In2AuAg (Fm-3m)

This crystal was derived from Mg2AuAg (Fm-3m) by replacing Mg by In.

Method
The geometry is from r2SCAN (500 eV cutoff) under symmetry constraints. Values from PBEsol follow a separate relaxation.

Computing times, on virtual CPUs of a shared AMD EPYC server
Method | k-points | One run
r2SCAN | 11×11×11 | 25 s on 1 CPU
PBEsol | 11×11×11 | 15 s on 1 CPU
r2SCAN+SOC | 11×11×11 | 48 s on 1 CPU
HSE06 | 9×9×9 | 38 s on 6 CPUs
HSEsol | 9×9×9 | 35 s on 6 CPUs
One run is the wall time to compute the 4-atom cell from scratch, at fixed geometry with those k-points, plus any analysis of its bands, orbitals and charges, which differs between methods.

A machine-learned potential finds that this structure, once disturbed, distorts and gains at least 63 meV per atom. The plasma energy is the unscreened one, from the bands' slopes on the Fermi surface, which was sampled on a fine grid of its own, and not on the k-mesh. It is not the plasmon's energy, which is shifted by transitions between bands. Among metals that have been measured, Drude fits to optical data mostly come within 10% of such values for simple and noble metals. They are up to about 40% lower for transition metals and their compounds, and lower still for strongly correlated ones. Spin-orbit coupling can matter with Au: in tests on metals with 5d elements, it lowered the plasma energy by 5% typically and 17% at most. The product ρλ of resistivity and mean free path follows from the Fermi surface alone, which was sampled on a fine grid of its own, and not on the k-mesh. It assumes one mean free path λ for all electrons, and gives neither ρ nor λ by itself. The smaller it is, the less resistivity a thin film's or wire's surfaces add. As a guide to real films it is rough: among metals that have been measured, fits to resistivity against thickness match it for some, and are larger for most, at times tenfold. Spin-orbit coupling can matter with Au: in tests on W and Pt, it raised ρλ by 10 to 25%.

Structure
The crystal is cubic (Fm-3m). Its primitive cell in POSCAR format:
In2AuAg
1.0
0 3.458 3.458
3.458 0 3.458
3.458 3.458 0
In Ag Au
2 1 1
Direct
0.25 0.25 0.25
0.75 0.75 0.75
0 0 0
0.5 0.5 0.5

Properties
Formation energy (eV/atom): r2SCAN gives −0.029, PBEsol gives −0.034
Volume per atom (Å³): r2SCAN gives 20.68, PBEsol gives 20.05
Drude plasma energy (mean over directions), in eV: r2SCAN gives 8.73, PBEsol gives 8.62
Resistivity times mean free path, ρλ (mean over directions), in 10⁻¹⁶ Ω m²: r2SCAN gives 8.35, PBEsol gives 8.08

It has no band gap in r2SCAN, and the states at the Fermi level are mainly In p and In s. It has none in HSE06 or HSEsol either.

Stability
At 0 K, PBEsol finds it unstable against strain.